Relaxed structures: LaCoIrGe2

Films of LaCoIrGe2 with (100) faces were cut to different thicknesses. Each has the bulk's composition, and bare surfaces. The in-plane lattice was held at the bulk's, and all atoms relaxed.

The (100) surface of LaCoIrGe2 (I-4m2), 4.1 Å film, relaxed in r2SCAN:
10
Lattice="4.1106 0 0 0 10.6267 0 0 0 15.0393" pbc="T T F"
Ge 2.055 1.242 5.865
Co 0 2.247 6.459
Ge 2.055 9.181 6.509
La 2.055 5.732 6.898
Ir 0 8.165 7.265
Ir 2.055 2.852 7.774
La 0 0.419 8.141
Ge 0 3.867 8.53
Co 2.055 7.56 8.581
Ge 0 6.555 9.175

The (100) surface of LaCoIrGe2 (I-4m2), 4.1 Å film, relaxed in PBEsol:
10
Lattice="4.0786 0 0 0 10.5251 0 0 0 15.0393" pbc="T T F"
Ge 2.039 1.226 5.854
Co 0 2.242 6.481
Ge 2.039 9.105 6.452
La 2.039 5.652 6.924
Ir 0 8.088 7.254
Ir 2.039 2.825 7.785
La 0 0.389 8.115
Ge 0 3.843 8.588
Co 2.039 7.505 8.559
Ge 0 6.489 9.185

The (100) surface of LaCoIrGe2 (I-4m2), 4.1 Å film, relaxed in r2SCAN+rVV10:
10
Lattice="4.0984 0 0 0 10.5693 0 0 0 15.0393" pbc="T T F"
Ge 2.049 1.231 5.866
Co 0 2.248 6.469
Ge 2.049 9.135 6.489
La 2.049 5.694 6.889
Ir 0 8.114 7.255
Ir 2.049 2.83 7.785
La 0 0.41 8.151
Ge 0 3.85 8.55
Co 2.049 7.533 8.571
Ge 0 6.516 9.173

The (100) surface of LaCoIrGe2 (I-4m2), 6.1 Å film, relaxed in r2SCAN:
15
Lattice="4.1106 0 0 0 10.6267 0 0 0 17.0786" pbc="T T F"
La 2.055 5.753 6.318
Ge 2.055 9.064 6.306
Ge 2.055 1.549 6.372
Ir 0 7.92 6.642
Co 0 2.409 6.867
Ir 2.055 2.724 8.539
Ge 0 4.009 8.539
Ge 0 6.533 8.539
Co 2.055 7.771 8.539
La 0 10.588 8.539
Co 0 2.409 10.212
Ir 0 7.92 10.436
Ge 2.055 1.549 10.706
La 2.055 5.753 10.761
Ge 2.055 9.064 10.773

The (100) surface of LaCoIrGe2 (I-4m2), 6.1 Å film, relaxed in PBEsol:
15
Lattice="4.0786 0 0 0 10.5251 0 0 0 17.0786" pbc="T T F"
Ge 2.039 9.052 6.314
Ge 2.039 1.458 6.395
La 2.039 5.641 6.394
Ir 0 7.878 6.641
Co 0 2.38 6.881
Ir 2.039 2.686 8.539
Ge 0 3.993 8.539
Ge 0 6.5 8.539
Co 2.039 7.733 8.539
La 0 10.47 8.539
Co 0 2.38 10.197
Ir 0 7.878 10.438
Ge 2.039 1.458 10.683
La 2.039 5.641 10.685
Ge 2.039 9.052 10.765

The (100) surface of LaCoIrGe2 (I-4m2), 6.1 Å film, relaxed in r2SCAN+rVV10:
15
Lattice="4.0984 0 0 0 10.5693 0 0 0 17.0786" pbc="T T F"
La 2.049 5.693 6.332
Ge 2.049 9.036 6.312
Ge 2.049 1.524 6.374
Ir 0 7.886 6.647
Co 0 2.409 6.858
Ir 2.049 2.7 8.539
Ge 0 3.99 8.539
Ge 0 6.501 8.539
Co 2.049 7.739 8.539
La 0 10.528 8.539
Co 0 2.409 10.22
Ir 0 7.886 10.432
Ge 2.049 1.524 10.705
La 2.049 5.693 10.746
Ge 2.049 9.036 10.767

The (100) surface of LaCoIrGe2 (I-4m2), 8.2 Å film, relaxed in r2SCAN:
20
Lattice="4.1106 0 0 0 10.6267 0 0 0 19.1179" pbc="T T F"
Ge 2.055 2.16 6.152
Ge 2.055 8.729 6.281
La 2.055 5.422 6.355
Ir 0 7.622 6.718
Co 0 2.877 6.784
La 0 10.625 7.98
Ir 2.055 2.777 8.526
Co 2.055 7.722 8.577
Ge 0 3.991 8.842
Ge 0 6.521 8.814
Ge 2.055 1.208 10.304
Ge 2.055 9.304 10.276
Co 0 2.409 10.541
Ir 0 8.091 10.592
La 2.055 5.312 11.138
Co 2.055 8.191 12.334
Ir 2.055 2.309 12.4
La 0 0.108 12.763
Ge 0 3.415 12.837
Ge 0 7.473 12.966

The (100) surface of LaCoIrGe2 (I-4m2), 8.2 Å film, relaxed in PBEsol:
20
Lattice="4.0786 0 0 0 10.5251 0 0 0 19.1179" pbc="T T F"
Ge 2.039 2.041 6.185
Ge 2.039 8.716 6.275
La 2.039 5.342 6.429
Ir 0 7.585 6.711
Co 0 2.838 6.809
La 0 0.003 8.035
Ir 2.039 2.741 8.534
Co 2.039 7.669 8.559
Ge 0 6.461 8.791
Ge 0 3.968 8.855
Ge 2.039 1.198 10.327
Ge 2.039 9.231 10.263
Co 0 2.406 10.559
Ir 0 8.003 10.584
La 2.039 5.265 11.083
Co 2.039 8.101 12.309
Ir 2.039 2.322 12.407
La 0 0.08 12.689
Ge 0 3.453 12.843
Ge 0 7.304 12.933

The (100) surface of LaCoIrGe2 (I-4m2), 8.2 Å film, relaxed in r2SCAN+rVV10:
20
Lattice="4.0984 0 0 0 10.5693 0 0 0 19.1179" pbc="T T F"
Ge 2.049 2.115 6.163
Ge 2.049 8.703 6.277
La 2.049 5.379 6.364
Ir 0 7.595 6.716
Co 0 2.859 6.79
La 0 0 8
Ir 2.049 2.759 8.529
Co 2.049 7.691 8.572
Ge 0 3.974 8.841
Ge 0 6.488 8.804
Ge 2.049 1.203 10.314
Ge 2.049 9.259 10.277
Co 0 2.406 10.546
Ir 0 8.043 10.588
La 2.049 5.284 11.118
Co 2.049 8.144 12.328
Ir 2.049 2.31 12.402
La 0 0.095 12.754
Ge 0 3.418 12.841
Ge 0 7.4 12.955
